Crystal record: ScPdAu4 (C2/m)

The starting structure is a calculated one from the Alexandria database (agm005746132).

Our DFT code relaxed the cell in PBEsol, with our DFT code's soft PAW datasets, plane waves to 420 eV, Gaussian smearing of 0.1 eV. A copy was also relaxed with the machine-learned potential PET-OMAD-S.

Computing times, on virtual CPUs of a shared AMD EPYC server
Method | k-points | One run
PBEsol (our DFT code) | 9×9×8 | 72 s on 1 CPU
r2SCAN (our DFT code) | 9×9×8 | 1.9 min on 1 CPU
TM (VASP) | 9×9×8 | not given
HSE06 (our DFT code) | 7×7×7 | 47 s on 6 CPUs
PET-OMAD-S | n/a | under 1 s on 1 CPU
One run is the wall time to compute the 6-atom cell from scratch, at fixed geometry with those k-points, plus any analysis of its bands, orbitals and charges, which differs between methods.

The plasma energy is the unscreened one, from the bands' slopes on the Fermi surface, which was sampled on a fine grid of its own, and not on the k-mesh. It is not the plasmon's energy, which is shifted by transitions between bands. Among metals that have been measured, Drude fits to optical data mostly come within 10% of such values for simple and noble metals. They are up to about 40% lower for transition metals and their compounds, and lower still for strongly correlated ones. The mean over directions is a root mean square. Spin-orbit coupling can matter with Au: in tests on metals with 5d elements, it lowered the plasma energy by 5% typically and 17% at most. The resistivity is only the part that phonons cause in a perfect, ordered crystal, by the Boltzmann equation with harmonic phonons and no thermal expansion. In tests, half of 74 compounds measured 1.1 to 2 times r2SCAN's value, or 1.2 to 2.1 times PBEsol's, in part from their defects. A quarter measured more, carbides often several times as much, and a few about a third less than was computed. Spin-orbit coupling is left out, and can matter with Au: in tests with Ta, W, Re, Ir and Pt, leaving it out put the resistivity 4 to 36% low. The mean over directions is the inverse of the mean conductivity, and is near a polycrystal's value.

{"space_group": "C2/m (No. 12)", "abc_angstrom": [5.035, 8.623, 5.008], "angles": [90, 112.17, 90], "sites": [["Sc", "2a", 0, 0, 0], ["Pd", "2d", 0, 0.5, 0.5], ["Au", "4g", 0, 0.3354, 0], ["Au", "4h", 0, 0.1659, 0.5]]}

Method | Formation energy (eV/atom) | Volume per atom (Å³) | Resistivity from phonons at 300 K (mean over directions), in μΩ cm | Drude plasma energy (mean over directions), in eV
PBEsol | −0.499 | 16.78 | 15.4 | 4.38
PET-OMAD-S | −0.505 | 16.73 | n/a | n/a

It has no band gap in PBEsol. It has none in HSE06 either.

At 0 K, PBEsol finds no imaginary vibration in a supercell of 48 atoms.